Tetragonal Mg4Bi2N from first principles

The starting structure is a calculated one from the Alexandria database (agm001083425).

r2SCAN: meta-GGA DFT (VASP), gave the structure
HSE06: hybrid DFT (VASP), relaxed for itself
PBEsol: plane-wave DFT (VASP), relaxed for itself
PET-OMat-S: machine-learned potential, relaxed for itself

Computing times, on virtual CPUs of a shared Intel Xeon server
Method | k-points | One run
r2SCAN (VASP) | 9×9×9 | 5.3 min on 1 CPU
PBEsol (VASP) | 9×9×9 | 2.4 min on 1 CPU
LAK (VASP) | 9×9×9 | 2.7 min on 2 CPUs
TM (VASP) | 9×9×9 | 73 s on 4 CPUs
HSE03 (VASP) | 8×8×8 | 10 min on 16 CPUs
HSE06 (VASP) | 8×8×8 | 13 min on 16 CPUs
PET-OMat-S | n/a | under 1 s on 1 CPU
One run is the wall time to compute the 7-atom cell from scratch, at fixed geometry with those k-points, plus any analysis of its bands, orbitals and charges, which differs between methods. HSE03 (VASP) takes its exact exchange from every second k-point along each axis. HSE06 (VASP) takes its exact exchange from every second k-point along each axis.

HSE06 tends to make a metal's bands too wide and its moments too large, so a GGA is often nearer to measurement. The density of states is a broadened average over interpolated bands, and can be 20% or more from the value at the Fermi level itself.

data_Mg4Bi2N
_symmetry_space_group_name_H-M 'I4/mmm'
_symmetry_Int_Tables_number 139
_cell_length_a 4.353
_cell_length_b 4.353
_cell_length_c 14.959
_cell_angle_alpha 90
_cell_angle_beta 90
_cell_angle_gamma 90
loop_
_atom_site_label
_atom_site_fract_x
_atom_site_fract_y
_atom_site_fract_z
N1 0 0 0
Mg1 0 0.5 0
Mg2 0 0 0.1423
Bi1 0 0 0.3442

Property | r2SCAN | HSE06 | PBEsol | PET-OMat-S
Formation energy (eV/atom) | −0.494 | −0.442 | −0.448 | −0.373
Volume per atom (Å³) | 20.24 | 20.19 | 20.16 | 20.98
Bulk modulus (GPa) | 61 | n/a | 60 | 58
Density of states at E_F (states/eV per atom) | 0.36 | 0.26 | 0.36 | n/a
Shear modulus (GPa) | 22 | n/a | 17 | 24
Debye temperature from elasticity (K) | 230 | n/a | 206 | 243
Highest phonon at Γ (cm⁻¹) | n/a | n/a | 472 | 483

It has no band gap in r2SCAN, and the states at the Fermi level are mainly Bi p. It has none in HSE03 or HSE06 either.

At 0 K, PBEsol finds no imaginary vibration at the zone centre.